Relaxed structures from a DFT study of F on Ge's site in GeSi (F-43m)

They can include metastable forms and reference structures, such as a clean host or a free molecule. Learned potentials proposed many of the starting structures, and made any amorphous part.

A periodic cell (FGe26Si27, charge +1), relaxed in r2SCAN:
54
Lattice="-8.3202 0 8.3202 0 8.3202 8.3202 -8.3202 8.3202 0" pbc="T T T"
Ge -2.778 2.794 0.022
Ge -5.519 5.524 0.044
Ge -5.516 2.751 2.806
Ge -8.279 5.531 2.797
Ge -2.747 5.53 2.806
Ge -11.053 8.332 2.767
Ge -5.507 8.27 2.814
Ge -8.339 11.083 2.784
Si -4.138 4.15 4.184
Si -6.913 6.917 4.201
Si -9.691 9.695 4.191
Ge -8.311 2.81 5.528
Ge -5.515 5.532 5.575
Ge -11.084 5.561 5.559
Ge -13.881 8.338 5.588
Ge -8.297 8.313 5.567
Ge -2.767 8.309 5.554
Ge -11.078 11.08 5.566
Ge -5.54 11.089 5.561
Ge -8.323 13.867 5.576
Si -6.936 4.174 6.943
Si -9.695 6.942 6.948
Si -4.144 6.939 6.954
Si -12.456 9.697 6.953
Si -6.92 9.707 6.952
Si -9.692 12.462 6.953
Ge -5.546 2.765 8.3
Ge -8.311 5.557 8.332
Ge -11.077 8.313 8.343
Ge -5.531 8.32 8.332
Ge -8.301 11.089 8.342
Ge -11.063 13.872 8.323
Si -9.693 4.172 9.711
Si -12.44 6.916 9.729
Si -6.929 6.949 9.714
Si -9.692 9.707 9.721
Si -4.144 9.704 9.717
Si -12.48 12.482 9.735
Si -6.903 12.45 9.739
Si -15.122 9.774 9.844
Si -9.69 15.185 9.769
Ge -5.552 5.557 11.095
Ge -8.311 8.322 11.11
Ge -11.084 11.091 11.099
Si -9.689 6.938 12.496
Si -12.46 9.718 12.501
Si -6.931 9.71 12.496
Si -15.228 12.479 12.489
Si -9.718 12.496 12.482
Si -12.478 15.243 12.489
Si -9.764 9.808 15.184
Si -12.467 12.483 15.249
Si -15.185 15.17 15.26
F -8.745 8.888 16.125

A periodic cell (FGe26Si27, charge -1), relaxed in r2SCAN:
54
Lattice="-8.3202 0 8.3202 0 8.3202 8.3202 -8.3202 8.3202 0" pbc="T T T"
Ge -2.825 0.022 2.835
Ge -5.548 2.805 2.809
Ge -8.304 5.567 2.801
Si -6.917 7.024 4.117
Si -4.174 4.241 4.179
Si -9.736 9.76 4.176
Ge -5.531 5.668 5.55
Ge -8.328 8.356 5.536
Ge -5.608 0.01 5.601
Ge -8.328 2.806 5.618
Ge -2.816 2.811 5.568
Ge -11.082 5.55 5.558
Si -6.911 4.254 6.908
Si -9.711 6.976 6.936
Si -4.097 7.029 6.933
Si -6.921 9.736 6.925
Si -9.711 12.505 6.937
Si -12.525 9.745 6.962
F -8.012 15.49 7.976
Ge -11.023 2.769 8.346
Ge -5.649 2.774 8.321
Ge -13.774 5.481 8.33
Ge -8.329 5.582 8.329
Ge -2.767 5.592 8.327
Ge -11.113 8.349 8.323
Ge -5.531 8.356 8.331
Ge -8.315 11.113 8.319
Si -15.653 9.652 9.363
Si -9.752 4.25 9.746
Si -12.541 7.013 9.715
Si -6.934 6.974 9.711
Si -9.71 9.735 9.711
Si -4.154 9.755 9.728
Si -12.508 12.464 9.705
Si -6.928 12.5 9.716
Si -9.771 15.226 9.833
Ge -14.018 8.492 10.943
Ge -8.363 2.757 11.016
Ge -5.559 5.545 11.08
Ge -11.126 5.657 11.122
Ge -8.318 8.351 11.112
Ge -11.103 11.103 11.104
Si -15.251 12.409 12.407
Si -9.708 7.007 12.535
Si -12.46 9.66 12.469
Si -6.957 9.757 12.518
Si -9.706 12.474 12.502
Si -12.536 15.239 12.534
Ge -8.327 5.466 13.759
Ge -13.831 11.082 13.836
Ge -10.928 8.481 14.018
Si -15.187 15.01 15.176
Si -12.418 12.427 15.255
Si -9.366 9.703 15.594

A periodic cell (FGe26Si27, charge -3), relaxed in r2SCAN:
54
Lattice="-8.3202 0 8.3202 0 8.3202 8.3202 -8.3202 8.3202 0" pbc="T T T"
Ge -2.674 2.649 0.116
Ge -0.04 2.762 2.737
Ge -5.639 2.855 2.82
Si -6.985 7.016 4.066
Si -4.217 4.258 4.181
Si -9.781 9.767 4.174
Ge -5.548 0.023 5.539
Ge -5.617 5.664 5.535
Ge -8.359 8.355 5.525
Ge -2.825 2.851 5.574
Si -6.978 4.193 6.88
Si -9.728 6.957 6.931
Si -4.154 7.011 6.904
Si -6.948 9.723 6.93
Si -9.722 12.556 6.949
Si -12.527 9.765 6.964
Ge -5.658 2.786 8.34
Ge -13.679 5.399 8.298
Ge -8.347 5.555 8.329
Ge -2.763 5.664 8.349
Ge -5.558 8.343 8.341
Ge -11.114 8.353 8.318
Ge -8.328 11.131 8.31
Si -15.654 9.638 9.415
Si -9.701 15.675 9.492
Si -12.542 7.003 9.701
Si -6.953 6.951 9.72
Si -9.717 9.748 9.713
Si -12.474 12.486 9.674
Si -6.964 12.575 9.683
Si -9.765 4.237 9.771
Si -4.24 9.768 9.79
Ge -14.035 8.484 10.942
Ge -8.438 14.055 10.934
Ge -5.552 5.527 11.079
Ge -11.129 5.665 11.145
Ge -8.328 8.35 11.117
Ge -2.847 8.323 11.13
Ge -11.109 11.114 11.123
Si -15.243 12.401 12.427
Si -9.612 12.492 12.442
Si -12.451 9.615 12.472
Si -7.005 9.776 12.547
Si -12.495 15.222 12.513
Si -9.723 7.034 12.569
Ge -8.308 5.485 13.768
Ge -13.825 11.045 13.847
Ge -11.048 13.814 13.852
Ge -8.471 10.981 14.037
Ge -10.93 8.519 14.095
Si -15.004 14.961 15.077
Si -12.314 12.31 15.261
Si -9.32 9.34 16.021
F -15.994 15.602 16.245

A periodic cell (FGe26Si27, charge -2, atomic moments summing to 0.5 μB), relaxed in r2SCAN:
54
Lattice="-8.3202 0 8.3202 0 8.3202 8.3202 -8.3202 8.3202 0" pbc="T T T"
Ge -2.676 2.668 0.112
Ge -5.645 2.848 2.829
Si -6.99 7.016 4.068
Si -4.22 4.247 4.184
Si -9.763 9.777 4.168
Ge -5.626 5.657 5.522
Ge -13.847 8.328 5.541
Ge -8.357 8.36 5.526
Ge -2.827 2.838 5.57
Ge -8.389 2.665 5.732
Si -6.955 4.199 6.914
Si -9.72 6.956 6.931
Si -4.174 7.012 6.884
Si -6.951 9.734 6.928
Si -9.728 12.547 6.94
Si -12.522 9.759 6.969
Ge -13.682 5.388 8.306
Ge -8.348 5.555 8.337
Ge -2.797 5.648 8.308
Ge -11.112 8.343 8.321
Ge -5.562 8.348 8.332
Ge -8.337 11.131 8.313
Ge -5.633 2.797 8.352
Si -15.614 9.678 9.45
Si -9.763 15.624 9.464
Si -12.541 6.992 9.705
Si -6.954 6.958 9.716
Si -9.72 9.742 9.716
Si -12.468 12.492 9.684
Si -6.968 12.563 9.691
Si -9.758 4.23 9.78
Si -4.249 9.777 9.778
Ge -14.031 8.465 10.941
Ge -8.428 14.053 10.94
Ge -8.336 2.791 11.078
Ge -5.545 5.542 11.074
Ge -11.133 5.65 11.142
Ge -8.339 8.339 11.118
Ge -2.84 8.362 11.114
Ge -11.11 11.111 11.118
Si -15.236 12.439 12.445
Si -12.47 9.626 12.455
Si -6.991 9.737 12.548
Si -9.631 12.467 12.463
Si -12.468 15.223 12.494
Si -9.744 7.027 12.563
Ge -8.319 5.504 13.782
Ge -13.83 11.051 13.838
Ge -11.043 13.818 13.855
Ge -10.971 8.517 14.054
Si -15.011 14.957 15.097
Si -12.323 12.317 15.25
Si -9.347 9.35 16.013
F -15.975 15.611 16.27

A periodic cell (FGe26Si27, atomic moments summing to 0.5 μB), relaxed in r2SCAN:
54
Lattice="-8.3202 0 8.3202 0 8.3202 8.3202 -8.3202 8.3202 0" pbc="T T T"
Ge -5.522 5.526 0.046
Ge -10.994 8.319 2.74
Ge -5.499 2.73 2.825
Ge -8.274 5.534 2.79
Ge -2.738 5.527 2.813
Ge -5.534 8.294 2.787
Ge -8.294 11.079 2.792
Si -4.126 4.143 4.197
Si -6.897 6.914 4.197
Si -9.673 9.701 4.188
Ge -8.317 2.829 5.516
Ge -5.51 5.528 5.584
Ge -11.083 5.572 5.556
Ge -13.908 8.32 5.647
Ge -8.288 8.307 5.571
Ge -11.07 11.066 5.578
Ge -8.306 13.871 5.594
Si -6.92 4.157 6.957
Si -9.686 6.937 6.957
Si -4.13 6.941 6.955
Si -12.462 9.698 6.971
Si -6.909 9.709 6.952
Si -9.686 12.458 6.956
Ge -11.109 2.812 8.335
Ge -8.303 5.545 8.34
Ge -5.524 8.32 8.337
Ge -13.864 11.074 8.344
Ge -11.044 13.876 8.335
Ge -11.073 8.307 8.353
Ge -8.29 11.086 8.351
Si -9.681 4.156 9.728
Si -12.444 6.913 9.745
Si -6.92 6.944 9.724
Si -15.237 9.667 9.739
Si -9.691 9.71 9.73
Si -4.122 9.695 9.722
Si -12.478 12.493 9.719
Si -9.571 15.223 9.673
Si -6.882 12.438 9.758
Ge -8.307 8.321 11.118
Ge -11.092 11.102 11.096
Ge -13.854 13.88 11.111
Si -9.687 6.94 12.512
Si -12.496 9.716 12.464
Si -6.925 9.699 12.52
Si -15.239 12.492 12.494
Si -9.717 12.51 12.47
Si -12.472 15.271 12.494
Ge -11.126 8.331 13.837
Ge -13.857 11.1 13.874
Si -9.824 9.848 15.124
Si -12.474 12.499 15.249
Si -15.283 15.207 15.384
F -8.846 8.864 16.028

A periodic cell (FGe26Si27, charge +1), relaxed in r2SCAN:
54
Lattice="-8.3202 0 8.3202 0 8.3202 8.3202 -8.3202 8.3202 0" pbc="T T T"
Ge -2.772 2.761 0.019
Ge -0.011 2.806 2.8
Ge -2.805 5.525 2.75
Ge -5.523 8.319 2.806
Si -4.187 4.146 4.139
Si -9.714 9.704 4.149
Si -6.945 6.943 4.156
Ge -2.81 2.747 5.517
Ge -5.578 5.521 5.524
Ge -0.047 5.529 5.53
Ge -11.097 5.558 5.547
Ge -8.333 8.319 5.538
Ge -2.8 8.263 5.529
Ge -5.555 11.093 5.557
Si -6.957 4.159 6.931
Si -9.718 6.947 6.93
Si -4.206 6.913 6.918
Si -12.501 9.691 6.918
Si -6.954 9.709 6.926
Si -9.743 12.444 6.904
Ge -5.572 2.754 8.292
Ge -8.337 5.548 8.308
Ge -2.82 5.505 8.279
Ge -11.115 8.318 8.312
Ge -5.573 8.31 8.302
Ge -8.346 11.088 8.306
Ge -5.584 13.891 8.324
F -16.224 8.718 9.036
Si -9.705 4.165 9.702
Si -12.495 6.943 9.704
Si -6.954 6.934 9.694
Si -9.73 9.707 9.692
Si -4.192 9.7 9.684
Si -12.519 12.453 9.711
Si -6.955 12.473 9.687
Si -9.806 15.153 9.722
Si -15.199 9.773 9.814
Ge -5.567 5.548 11.079
Ge -8.349 8.311 11.071
Ge -2.774 8.344 11.056
Ge -11.107 11.087 11.089
Ge -5.57 11.085 11.069
Ge -8.316 13.876 11.074
Si -9.73 6.914 12.442
Si -6.955 9.697 12.444
Si -12.479 9.719 12.496
Si -15.246 12.49 12.489
Si -9.739 12.485 12.47
Si -12.491 15.233 12.463
Ge -8.312 11.082 13.85
Ge -5.591 8.329 13.861
Si -9.817 9.756 15.134
Si -12.485 12.489 15.238
Si -15.287 15.203 15.193

A periodic cell (FGe26Si27, atomic moments summing to 0.4 μB), relaxed in r2SCAN:
54
Lattice="-8.3202 0 8.3202 0 8.3202 8.3202 -8.3202 8.3202 0" pbc="T T T"
Ge -2.803 5.534 2.749
Ge -0.011 2.817 2.807
Si -4.19 4.144 4.13
Si -6.946 6.94 4.144
Si -9.722 9.693 4.131
Ge -2.818 2.733 5.512
Ge -5.569 5.531 5.524
Ge -0.032 5.532 5.536
Ge -8.334 8.318 5.533
Ge -2.76 8.29 5.559
Ge -5.54 11.099 5.561
Si -6.962 4.151 6.908
Si -9.723 6.938 6.923
Si -4.181 6.915 6.915
Si -12.522 9.679 6.912
Si -6.949 9.709 6.922
Si -9.749 12.442 6.895
Ge -5.574 2.76 8.293
Ge -8.338 5.536 8.303
Ge -2.822 5.493 8.291
Ge -11.118 8.316 8.309
Ge -5.563 8.306 8.298
Ge -8.343 11.091 8.303
Ge -5.606 13.906 8.298
F -16.137 8.697 9.128
Si -9.753 15.159 9.65
Si -9.723 4.155 9.693
Si -12.507 6.94 9.697
Si -6.954 6.931 9.687
Si -9.727 9.707 9.693
Si -4.17 9.705 9.669
Si -12.518 12.447 9.713
Si -6.946 12.479 9.685
Si -15.155 9.804 9.862
Ge -2.757 8.317 11.016
Ge -5.566 5.549 11.082
Ge -8.345 8.307 11.076
Ge -11.098 11.091 11.102
Ge -5.567 11.073 11.058
Ge -8.33 13.873 11.063
Ge -13.81 8.333 11.156
Si -9.731 6.912 12.456
Si -12.444 9.71 12.527
Si -6.958 9.71 12.453
Si -15.247 12.49 12.496
Si -9.715 12.492 12.471
Si -12.498 15.252 12.465
Ge -8.345 11.08 13.843
Ge -5.637 8.309 13.879
Ge -11.109 13.873 13.854
Si -9.692 9.672 15.228
Si -12.486 12.501 15.258
Si -15.395 15.259 15.269
Ge -11.082 11.073 16.614

A periodic cell (FGe26Si27, atomic moments summing to 0.4 μB), relaxed in r2SCAN:
54
Lattice="-8.3202 0 8.3202 0 8.3202 8.3202 -8.3202 8.3202 0" pbc="T T T"
Ge -5.558 5.537 0.063
Ge -10.996 8.279 2.733
Ge -5.499 2.696 2.842
Ge -8.261 5.475 2.83
Ge -2.726 5.492 2.831
Ge -8.277 11.035 2.776
Ge -5.467 8.262 2.857
Si -4.107 4.097 4.213
Si -6.88 6.879 4.213
Si -9.651 9.65 4.168
Ge -8.287 2.751 5.579
Ge -11.082 5.537 5.572
Ge -5.499 5.483 5.596
Ge -8.28 8.268 5.581
Ge -2.727 8.258 5.603
Ge -11.052 10.997 5.574
Ge -5.534 11.06 5.573
Ge -8.27 13.819 5.626
Ge -13.911 8.258 5.678
Si -6.891 4.113 6.989
Si -9.675 6.896 6.973
Si -4.118 6.88 6.988
Si -12.452 9.648 6.98
Si -6.901 9.664 6.971
Si -9.679 12.396 6.955
Ge -2.85 11.161 8.324
Ge -11.038 13.796 8.348
Ge -8.291 5.501 8.359
Ge -11.06 8.267 8.374
Ge -5.515 8.272 8.357
Ge -13.817 11.041 8.367
Ge -8.283 11.042 8.37
Si -9.684 4.115 9.735
Si -6.904 6.893 9.746
Si -4.122 9.674 9.726
Si -9.612 15.114 9.718
Si -12.436 6.876 9.768
Si -15.13 9.658 9.799
Si -9.669 9.658 9.757
Si -12.448 12.436 9.754
Si -6.877 12.405 9.771
Ge -8.288 8.268 11.149
Ge -11.065 11.044 11.138
Ge -13.839 13.823 11.128
Si -9.656 6.875 12.545
Si -6.905 9.649 12.548
Si -15.238 12.439 12.502
Si -9.695 12.443 12.528
Si -12.469 15.232 12.504
Si -12.427 9.666 12.555
Si -9.82 9.829 15.229
Si -12.525 12.516 15.262
Si -15.361 15.229 15.457
F -9.011 9.098 16.462

A periodic cell (FGe26Si27, charge -1), relaxed in r2SCAN:
54
Lattice="-8.3202 0 8.3202 0 8.3202 8.3202 -8.3202 8.3202 0" pbc="T T T"
Ge -5.483 5.503 0.047
Ge -11.05 8.311 2.745
Ge -5.514 2.77 2.812
Ge -8.274 5.524 2.822
Si -6.912 7.018 4.122
Si -9.702 9.736 4.145
Si -4.154 4.221 4.171
Ge -2.8 2.77 5.535
Ge -0.023 5.499 5.496
Ge -5.513 5.651 5.534
Ge -8.318 8.347 5.542
Ge -8.304 2.794 5.623
Ge -11.079 5.552 5.562
Ge -13.922 8.311 5.611
Si -6.893 4.254 6.91
Si -9.701 6.968 6.939
Si -4.099 7.015 6.933
Si -6.918 9.73 6.935
Si -9.718 12.462 6.923
Si -12.509 9.731 6.952
Ge -11.013 2.78 8.342
Ge -5.619 2.777 8.319
Ge -2.8 5.524 8.3
Ge -8.313 5.581 8.329
Ge -11.099 8.345 8.324
Ge -5.525 8.346 8.332
Ge -8.311 11.104 8.326
F -8.296 15.317 8.258
Si -15.591 9.652 9.386
Si -9.732 4.253 9.747
Si -12.522 7.016 9.727
Si -6.924 6.97 9.716
Si -9.704 9.73 9.719
Si -4.126 9.735 9.712
Si -12.509 12.46 9.721
Si -6.907 12.46 9.736
Si -9.663 15.122 9.695
Ge -8.331 2.776 11.027
Ge -13.992 8.494 10.967
Ge -11.112 5.648 11.126
Ge -5.548 5.555 11.094
Ge -8.31 8.345 11.114
Ge -11.094 11.101 11.115
Si -15.241 12.448 12.443
Si -9.706 7.01 12.537
Si -12.462 9.679 12.492
Si -6.937 9.737 12.518
Si -9.698 12.469 12.519
Si -12.484 15.245 12.501
Ge -13.84 11.098 13.861
Ge -10.94 8.484 14.016
Si -12.431 12.455 15.263
Si -15.269 15.07 15.288
Si -9.362 9.675 15.592

A periodic cell (FGe26Si27, charge -2, atomic moments summing to 0.5 μB), relaxed in r2SCAN:
54
Lattice="-8.3202 0 8.3202 0 8.3202 8.3202 -8.3202 8.3202 0" pbc="T T T"
Ge -0.04 2.711 2.689
Ge -2.831 0.03 2.847
Ge -5.573 2.825 2.806
Ge -8.342 5.622 2.765
Si -6.92 7.014 4.127
Si -4.183 4.238 4.191
Si -9.753 9.773 4.197
Ge -11.086 5.545 5.549
Ge -8.336 8.354 5.544
Ge -5.6 0.027 5.588
Ge -8.374 2.788 5.635
Ge -2.814 2.831 5.6
Ge -5.546 5.656 5.573
Si -6.92 4.214 6.923
Si -9.719 6.967 6.942
Si -4.093 7.016 6.947
Si -6.925 9.736 6.932
Si -12.536 9.759 6.98
Si -9.7 12.542 6.951
F -7.95 15.49 7.868
Ge -11.019 2.738 8.335
Ge -13.756 5.478 8.319
Ge -8.334 5.564 8.334
Ge -11.118 8.35 8.329
Ge -5.532 8.355 8.339
Ge -8.317 11.121 8.324
Ge -5.679 2.74 8.371
Ge -11.033 13.968 8.375
Si -15.695 9.529 9.39
Si -12.546 7.016 9.731
Si -6.934 6.963 9.715
Si -9.716 9.743 9.717
Si -4.167 9.768 9.743
Si -12.487 12.482 9.674
Si -6.941 12.537 9.71
Si -9.754 4.22 9.75
Si -9.657 15.454 9.751
Ge -14.014 8.498 10.976
Ge -5.549 5.534 11.079
Ge -11.125 5.642 11.123
Ge -8.321 8.349 11.111
Ge -11.114 11.113 11.114
Si -15.256 12.378 12.378
Si -9.717 7.008 12.536
Si -12.458 9.642 12.476
Si -6.976 9.772 12.521
Si -9.683 12.495 12.481
Si -12.534 15.256 12.527
Ge -8.312 5.449 13.729
Ge -13.831 11.075 13.837
Ge -10.953 8.484 14.015
Si -15.134 14.986 15.11
Si -12.402 12.41 15.261
Si -9.392 9.617 15.605

A periodic cell (FGe26Si27, charge -3), relaxed in r2SCAN:
54
Lattice="-8.3202 0 8.3202 0 8.3202 8.3202 -8.3202 8.3202 0" pbc="T T T"
Ge -5.51 2.841 2.705
Ge -8.342 5.439 2.902
Si -4.131 4.246 4.109
Si -6.938 7.007 4.08
Si -9.669 9.761 4.099
Ge -2.728 2.842 5.492
Ge -5.512 5.652 5.495
Ge -8.327 8.343 5.518
Ge -8.248 2.704 5.606
Si -12.445 9.753 6.848
Si -6.878 4.227 6.87
Si -9.706 6.946 6.911
Si -4.097 7.006 6.922
Si -6.933 9.741 6.916
Si -9.692 12.553 6.929
Ge -5.626 2.69 8.243
Ge -2.932 5.423 8.329
Ge -8.31 5.547 8.296
Ge -11.108 8.34 8.285
Ge -5.536 8.343 8.309
Ge -8.328 11.123 8.315
F -8.87 15.562 8.785
Si -15.612 9.492 9.158
Si -4.114 9.763 9.646
Si -9.72 4.186 9.705
Si -6.923 6.945 9.693
Si -12.544 7.002 9.683
Si -9.707 9.714 9.694
Si -12.599 12.339 9.704
Si -6.941 12.56 9.671
Si -9.932 14.948 9.905
Ge -14.031 8.49 10.898
Ge -8.251 2.719 10.957
Ge -11.076 5.659 11.055
Ge -8.295 8.343 11.092
Ge -2.778 8.336 11.078
Ge -11.127 11.036 11.121
Ge -13.9 13.822 11.09
Si -6.858 9.755 12.433
Si -12.452 15.214 12.439
Si -9.696 6.998 12.52
Si -12.502 9.608 12.498
Si -15.319 12.484 12.497
Si -9.706 12.353 12.577
Ge -13.849 11.107 13.838
Ge -13.813 16.621 13.804
Ge -11.098 13.824 13.884
Ge -10.908 8.48 14.012
Ge -16.57 14.009 13.95
Si -12.506 12.485 15.304
Si -15.389 15.696 15.362
Si -9.17 9.505 15.577
Ge -13.965 14.016 16.543
Ge -10.964 11.041 16.55

A periodic cell (FGe26Si27, charge -3), relaxed in r2SCAN:
54
Lattice="-8.3202 0 8.3202 0 8.3202 8.3202 -8.3202 8.3202 0" pbc="T T T"
Ge -5.487 2.821 2.697
Ge -8.3 5.486 2.819
Si -4.103 4.222 4.103
Si -6.892 7.003 4.067
Si -9.667 9.719 4.095
Ge -8.251 2.761 5.537
Ge -2.708 2.815 5.492
Ge -5.486 5.634 5.487
Ge -8.3 8.319 5.512
Ge -5.592 0 5.594
Si -6.851 4.211 6.855
Si -9.684 6.931 6.915
Si -4.064 6.995 6.9
Si -6.901 9.717 6.907
Si -12.433 9.75 6.863
Si -9.657 12.531 6.911
Ge -5.567 2.724 8.259
Ge -8.282 5.524 8.292
Ge -11.092 8.325 8.288
Ge -5.507 8.318 8.305
Ge -8.3 11.101 8.305
Ge -11.181 13.763 8.315
F -9.223 16.1 9.01
Si -15.517 9.487 9.139
Si -6.898 12.544 9.641
Si -9.685 4.148 9.696
Si -6.905 6.929 9.695
Si -12.514 6.958 9.673
Si -9.683 9.699 9.692
Si -4.082 9.722 9.661
Si -12.543 12.381 9.708
Si -9.988 14.999 9.96
Ge -13.96 8.466 10.896
Ge -16.558 10.977 10.93
Ge -11.041 5.62 11.041
Ge -8.279 8.325 11.099
Ge -11.1 11.038 11.111
Ge -13.903 13.801 11.111
Ge -11.213 16.601 11.217
Si -6.854 9.761 12.428
Si -9.668 6.952 12.516
Si -12.468 9.609 12.49
Si -15.32 12.426 12.482
Si -9.694 12.423 12.511
Si -12.569 15.202 12.572
Ge -13.819 11.089 13.831
Ge -11.096 13.812 13.899
Ge -10.883 8.454 13.97
Ge -16.525 13.984 13.954
Si -12.461 12.43 15.319
Si -9.13 9.523 15.481
Si -15.495 15.726 15.488
Ge -13.937 13.994 16.51
Ge -10.91 10.985 16.553

A periodic cell (FGe26Si27, charge -3), relaxed in r2SCAN:
54
Lattice="-8.3202 0 8.3202 0 8.3202 8.3202 -8.3202 8.3202 0" pbc="T T T"
Ge -2.699 2.7 0.078
Ge -0.068 2.699 2.699
Ge -5.606 2.853 2.817
Si -6.953 7.014 4.102
Si -4.2 4.256 4.197
Si -9.788 9.761 4.197
Ge -8.35 8.353 5.539
Ge -5.573 0.036 5.575
Ge -2.815 2.854 5.6
Ge -5.58 5.67 5.567
Ge -8.407 2.733 5.684
Si -6.928 4.199 6.924
Si -9.722 6.957 6.942
Si -4.112 7.009 6.944
Si -6.938 9.724 6.939
Si -12.528 9.777 6.985
Si -9.7 12.568 6.955
F -7.871 15.473 7.845
Ge -13.715 5.44 8.308
Ge -8.336 5.558 8.337
Ge -5.54 8.349 8.349
Ge -11.109 8.356 8.324
Ge -8.316 11.135 8.319
Ge -5.667 2.743 8.395
Ge -11.005 14.02 8.393
Si -15.768 9.514 9.356
Si -9.604 15.709 9.579
Si -12.544 7.017 9.711
Si -6.94 6.955 9.724
Si -9.713 9.755 9.719
Si -12.451 12.501 9.656
Si -6.958 12.573 9.705
Si -9.761 4.232 9.765
Si -4.204 9.763 9.788
Ge -14.05 8.496 10.936
Ge -8.412 14.032 10.997
Ge -11.131 5.658 11.135
Ge -8.32 8.354 11.114
Ge -11.112 11.12 11.123
Ge -13.865 13.834 11.072
Ge -11.167 16.627 11.162
Si -15.25 12.349 12.37
Si -9.707 7.015 12.55
Si -12.453 9.616 12.464
Si -6.986 9.778 12.537
Si -9.645 12.502 12.461
Si -12.533 15.226 12.536
Ge -8.296 5.439 13.715
Ge -13.83 11.043 13.838
Ge -11.07 13.835 13.869
Ge -10.938 8.491 14.057
Si -15.054 14.955 15.061
Si -12.367 12.353 15.259
Si -9.362 9.496 15.805

A periodic cell (FGe63Si64, charge -3), relaxed in r2SCAN:
128
Lattice="-11.0936 0 11.0936 0 11.0936 11.0936 -11.0936 11.0936 0" pbc="T T T"
Ge -2.681 2.652 0.074
Ge -5.596 2.787 2.816
Ge -0.016 2.763 2.755
Ge -2.794 5.583 2.81
Ge -5.579 8.35 2.771
Si -9.745 9.744 4.08
Si -4.188 4.184 4.183
Si -6.958 6.96 4.163
Si -12.527 12.508 4.162
Ge -8.364 8.369 5.509
Ge -11.12 11.099 5.521
Ge -8.313 13.833 5.52
Ge -11.099 16.598 5.528
Ge -8.359 2.777 5.59
Ge -2.802 2.786 5.572
Ge -5.57 5.573 5.565
Ge -2.767 8.361 5.597
Si -9.719 6.953 6.906
Si -12.49 9.707 6.926
Si -6.945 9.721 6.909
Si -9.719 12.472 6.918
Si -6.959 4.184 6.952
Si -4.178 6.964 6.954
Si -15.284 12.49 6.957
Si -12.502 15.269 6.954
Ge -8.311 0.002 8.308
Ge -5.579 2.783 8.345
Ge -8.359 5.567 8.331
Ge -2.784 5.577 8.346
Ge -11.107 8.315 8.321
Ge -5.562 8.36 8.335
Ge -13.88 11.088 8.321
Ge -8.327 11.094 8.319
Ge -5.494 13.815 8.329
Ge -11.103 13.859 8.315
Ge -8.29 16.581 8.309
Si -9.738 4.134 9.675
Si -12.482 6.915 9.716
Si -6.943 6.944 9.702
Si -15.258 9.698 9.715
Si -9.715 9.705 9.709
Si -4.134 9.738 9.692
Si -18.068 12.498 9.744
Si -12.492 12.482 9.711
Si -6.924 12.466 9.718
Si -9.712 15.242 9.711
Si -15.271 15.272 9.718
Si -12.486 18.071 9.733
Ge -8.427 2.736 11.133
Ge -11.103 5.516 11.106
Ge -5.564 5.559 11.111
Ge -13.868 8.308 11.102
Ge -8.33 8.315 11.105
Ge -2.738 8.419 11.139
Ge -16.654 11.091 11.092
Ge -11.101 11.089 11.101
Ge -5.533 11.088 11.117
Ge -13.877 13.873 11.098
Ge -8.317 13.858 11.101
Ge -5.453 16.529 11.106
Ge -11.092 16.651 11.09
Si -21.187 12.399 12.224
Si -12.469 21.196 12.282
Si -12.523 4.182 12.53
Si -15.275 6.942 12.493
Si -9.719 6.92 12.487
Si -18.077 9.737 12.474
Si -12.489 9.707 12.495
Si -6.936 9.704 12.492
Si -15.262 12.48 12.486
Si -9.711 12.48 12.492
Si -4.201 12.51 12.544
Si -18.057 15.222 12.461
Si -12.482 15.264 12.484
Si -6.954 15.269 12.5
Si -15.224 18.047 12.463
Si -9.734 18.085 12.465
Ge -19.583 11.196 13.712
Ge -11.197 19.584 13.708
Ge -11.099 8.312 13.882
Ge -13.873 11.094 13.885
Ge -8.324 11.087 13.886
Ge -2.834 11.083 13.906
Ge -16.66 13.859 13.871
Ge -11.097 13.87 13.879
Ge -19.42 16.614 13.867
Ge -13.871 16.646 13.876
Ge -8.357 16.676 13.864
Ge -16.635 19.398 13.87
Si -18.076 12.426 15.181
Si -20.817 15.216 15.239
Si -18.017 17.999 15.247
Si -12.442 18.082 15.175
Si -12.493 6.956 15.295
Si -15.268 9.712 15.273
Si -9.715 9.704 15.274
Si -12.478 12.48 15.276
Si -6.968 12.488 15.3
Si -15.236 15.221 15.263
Si -9.718 15.274 15.268
Si -15.282 20.792 15.29
Ge -16.644 11.13 16.641
Ge -16.628 16.608 16.641
Ge -11.131 16.656 16.632
Ge -19.406 19.384 16.631
Ge -13.853 19.389 16.624
Ge -11.093 11.089 16.676
Ge -13.857 13.849 16.69
Ge -16.662 22.173 16.667
Si -17.994 15.189 18.022
Si -20.779 17.95 17.985
Si -15.211 17.98 18.024
Si -18.027 20.769 18.043
Si -12.498 9.764 18.108
Si -15.17 12.394 18.094
Si -9.765 12.514 18.093
Si -12.405 15.186 18.078
Ge -22.174 19.332 19.328
Ge -13.833 16.576 19.422
Ge -16.602 19.371 19.403
Ge -11.217 13.702 19.612
Ge -13.691 11.223 19.65
Si -20.553 20.496 20.621
Si -15.146 15.132 20.841
Si -17.899 17.89 20.781
Si -12.099 12.093 21.553
F -21.514 21.137 21.792
Ge -19.247 19.256 22.165
